Computed properties of Ta3Ti3N4 (P4mm)

Ta3Ti3N4 was derived from Ta3W3N4 (P4mm; itself made from Ta3Mo3N4 by substitution) by replacing W by Ti.

r2SCAN: meta-GGA DFT (our DFT code), gave the structure
PBEsol: plane-wave DFT (our DFT code), relaxed for itself

Computing times, on virtual CPUs of a shared AMD EPYC server
Method | k-points | One run
r2SCAN (our DFT code) | 11×11×3 | 42 s on 1 CPU
PBEsol (our DFT code) | 11×11×3 | 25 s on 1 CPU
v2-sregTM (VASP) | 11×11×3 | not given
r2SCAN+SOC (our DFT code) | 11×11×3 | 98 s on 1 CPU
HSE06 (our DFT code) | 10×10×3 | 82 s on 6 CPUs
One run is the wall time to compute the 10-atom cell from scratch, at fixed geometry with those k-points, plus any analysis of its bands, orbitals and charges, which differs between methods.

The resistivity is only the part that phonons cause in a perfect, ordered crystal, by the Boltzmann equation with harmonic phonons and no thermal expansion. In tests, half of 74 compounds measured 1.1 to 2 times r2SCAN's value, or 1.2 to 2.1 times PBEsol's, in part from their defects. A quarter measured more, carbides often several times as much, and a few about a third less than was computed. Spin-orbit coupling is left out, and can matter with Ta: in tests with Ta, W, Re, Ir and Pt, leaving it out put the resistivity 4 to 36% low. With a mean free path under about 3 nm a real metal's resistivity begins to saturate. That is left out, and may be why PBEsol puts titanium's and vanadium's about 25% high. Vanadium's is 60% high in r2SCAN, which makes its coupling too strong. The mean over directions is the inverse of the mean conductivity, and is near a polycrystal's value.

The crystal is tetragonal (P4mm). Its primitive cell in JSON:
{"lattice_angstrom": [[3.0459, 0.0, 0.0], [0.0, 3.0459, 0.0], [0.0, 0.0, 12.6711]], "species": ["N", "N", "N", "N", "Ta", "Ta", "Ta", "Ti", "Ti", "Ti"], "fractional": [[0.5, 0.5, 0.3342], [0.0, 0.0, 0.8249], [0.0, 0.0, 0.1621], [0.5, 0.5, 0.6754], [0.0, 0.0, 0.6466], [0.0, 0.0, 0.3305], [0.5, 0.5, 0.8531], [0.0, 0.0, 0.003], [0.5, 0.5, 0.4978], [0.5, 0.5, 0.1723]]}

At 0 K, r2SCAN finds no imaginary vibration in a supercell of 320 atoms.

Property | Method and value
Formation energy (eV/atom) | r2SCAN gives −1.226, PBEsol gives −1.241
Volume per atom (Å³) | r2SCAN gives 11.76, PBEsol gives 11.57
Resistivity from phonons at 300 K (mean over directions), in μΩ cm | r2SCAN gives 49.4, PBEsol gives 38.9
Bulk modulus (GPa) | PBEsol gives 268

It has no band gap in r2SCAN, and the states at the Fermi level are mainly Ti d and Ta d. It has none in HSE06 either.